Relaxed structures: Zr2N2Te

The crystal structure of Zr2N2Te was changed from P63/mmc to P-3m1 or Immm. The composition was held, and the atoms and the lattice relaxed within each structure's symmetry.

Zr2N2Te (P63/mmc), relaxed in PBEsol (GPAW):
{"group": "P6_3/mmc", "cell": {"a": 3.661, "c": 13.964}, "sites": [["N", "4f", "1/3", "2/3", 0.5632], ["Te", "2b", 0, 0, 0.25], ["Zr", "4f", "1/3", "2/3", 0.0907]]}

Zr2N2Te (P-3m1), relaxed in PBEsol (GPAW):
{"group": "P-3m1", "cell": {"a": 3.653, "c": 7.036}, "sites": [["N", "2d", "1/3", "2/3", 0.6263], ["Te", "1a", 0, 0, 0], ["Zr", "2d", "1/3", "2/3", 0.3204]]}

Zr2N2Te (Immm), unstable to distortion according to a learned potential, relaxed in PBEsol (GPAW):
{"group": "Immm", "cell": {"a": 3.707, "b": 4.095, "c": 12.589}, "sites": [["N", "4j", 0, 0.5, 0.2315], ["Te", "2b", 0, 0.5, 0.5], ["Zr", "4i", 0, 0, 0.1832]]}
